Relaxed structures: LuGa3

A uniaxial stress strained LuGa3 along [111]. Positive strain is tensile. The atoms and the rest of the lattice relaxed, so that the only stress is the imposed one.

LuGa3 (Pm-3m), +1.5% uniaxial strain along [111], relaxed in PBE:
{"group": "R-3m", "cell": {"a": 5.941, "c": 7.409}, "sites": [["Ga", "9e", 0, 0.5, 0], ["Lu", "3a", 0, 0, 0]]}

LuGa3 (Pm-3m), +3% uniaxial strain along [111], relaxed in PBE:
{"group": "R-3m", "cell": {"a": 5.92, "c": 7.519}, "sites": [["Ga", "9e", 0, 0.5, 0], ["Lu", "3a", 0, 0, 0]]}

LuGa3 (Pm-3m), +4.5% uniaxial strain along [111], relaxed in PBE:
{"group": "R-3m", "cell": {"a": 5.9, "c": 7.628}, "sites": [["Ga", "9e", 0, 0.5, 0], ["Lu", "3a", 0, 0, 0]]}

LuGa3 (Pm-3m), +4.5% uniaxial strain along [111], other dimensions held, relaxed in PBE:
{"group": "R-3m", "cell": {"a": 5.96, "c": 7.628}, "sites": [["Ga", "9e", 0, 0.5, 0], ["Lu", "3a", 0, 0, 0]]}
